Relaxed structures: Ti2AlN

Films of Ti2AlN with (11-20) faces were cut to different thicknesses. Each has the bulk's composition, and bare surfaces. Indices refer to the conventional cell of the ordered crystal (P63/mmc). The in-plane lattice was held at the bulk's, and all atoms relaxed.

The (11-20) surface of Ti2AlN (P63/mmc), 4.4 Å film, relaxed in PBEsol (Quantum ESPRESSO):
24
Lattice="13.5225 0 0 0 5.1351 0 0 0 15.9648" pbc="T T F"
N 0 2.568 6.545
N 6.761 2.568 6.545
Al 3.381 0.697 6.59
Ti 7.859 0.991 6.596
Ti 12.425 0.991 6.596
Ti 1.098 4.144 6.596
Ti 5.664 4.144 6.596
Al 10.142 4.438 6.59
N 0 0 7.982
N 6.761 0 7.982
Ti 1.143 1.679 7.982
Ti 5.618 1.679 7.982
Al 10.142 1.845 7.982
Al 3.381 3.29 7.982
Ti 7.904 3.456 7.982
Ti 12.38 3.456 7.982
Al 3.381 0.697 9.375
Ti 7.859 0.991 9.369
Ti 12.425 0.991 9.369
N 0 2.568 9.42
N 6.761 2.568 9.42
Ti 1.098 4.144 9.369
Ti 5.664 4.144 9.369
Al 10.142 4.438 9.375

The (11-20) surface of Ti2AlN (P63/mmc), 5.9 Å film, relaxed in PBEsol (Quantum ESPRESSO):
32
Lattice="13.5225 0 0 0 5.1351 0 0 0 17.4472" pbc="T T F"
Ti 7.827 0.975 6.529
Ti 12.456 0.975 6.529
Ti 1.066 4.16 6.529
Ti 5.695 4.16 6.529
N 0 2.568 6.572
N 6.761 2.568 6.572
Al 3.381 0.68 6.743
Al 10.142 4.456 6.743
N 0 0 7.929
N 6.761 0 7.929
Al 10.142 1.82 7.878
Al 3.381 3.316 7.878
Ti 1.134 1.69 8.008
Ti 5.627 1.69 8.008
Ti 7.895 3.445 8.008
Ti 12.389 3.445 8.008
Ti 7.895 0.877 9.439
Ti 12.389 0.877 9.439
Ti 1.134 4.258 9.439
Ti 5.627 4.258 9.439
N 0 2.568 9.518
N 6.761 2.568 9.518
Al 3.381 0.748 9.569
Al 10.142 4.387 9.569
Al 10.142 1.888 10.705
Al 3.381 3.247 10.705
N 0 0 10.875
N 6.761 0 10.875
Ti 1.066 1.592 10.919
Ti 5.695 1.592 10.919
Ti 7.827 3.543 10.919
Ti 12.456 3.543 10.919

The (11-20) surface of Ti2AlN (P63/mmc), 7.4 Å film, relaxed in PBEsol (Quantum ESPRESSO):
40
Lattice="13.5225 0 0 0 5.1351 0 0 0 18.9296" pbc="T T F"
Ti 7.841 0.968 6.543
Ti 12.442 0.968 6.543
N 0 2.568 6.539
N 6.761 2.568 6.539
Ti 1.08 4.167 6.543
Ti 5.681 4.167 6.543
Al 3.381 0.73 6.682
Al 10.142 4.405 6.682
N 0 0 7.949
N 6.761 0 7.949
Al 10.142 1.793 7.931
Al 3.381 3.343 7.931
Ti 1.133 1.691 7.959
Ti 5.628 1.691 7.959
Ti 7.895 3.444 7.959
Ti 12.389 3.444 7.959
Al 3.381 0.871 9.465
Ti 7.893 0.859 9.465
Ti 12.391 0.859 9.465
N 0 2.568 9.465
N 6.761 2.568 9.465
Ti 1.132 4.276 9.465
Ti 5.629 4.276 9.465
Al 10.142 4.264 9.465
N 0 0 10.981
N 6.761 0 10.981
Ti 1.133 1.691 10.971
Ti 5.628 1.691 10.971
Al 10.142 1.793 10.998
Al 3.381 3.343 10.998
Ti 7.895 3.444 10.971
Ti 12.389 3.444 10.971
Al 3.381 0.73 12.248
Al 10.142 4.405 12.248
Ti 7.841 0.968 12.387
Ti 12.442 0.968 12.387
N 0 2.568 12.39
N 6.761 2.568 12.39
Ti 1.08 4.167 12.387
Ti 5.681 4.167 12.387
